Relaxed structures: ZrTe2

One point defect at a time was put into ZrTe2: Te vacancy; Zr vacancy; Cu interstitial. The perfect cell has 27 atoms. Its lattice was held, and the atoms relaxed.

A neutral Cu interstitial in ZrTe2 (P-3m1), 27-atom cell, relaxed in PBE+D3(BJ) (VASP):
{"group": "R-3m", "cell": {"a": 11.63, "c": 19.619}, "sites": [["Cu", "3a", 0, 0, 0], ["Te", "18h", 0.1029, 0.5514, 0.739], ["Te", "18h", 0.1093, 0.2186, 0.7412], ["Te", "18h", 0.1103, 0.5551, 0.074], ["Zr", "3b", 0, 0, 0.5], ["Zr", "6c", 0, 0, 0.1632], ["Zr", "18g", 0, 0.3351, 0.5]]}
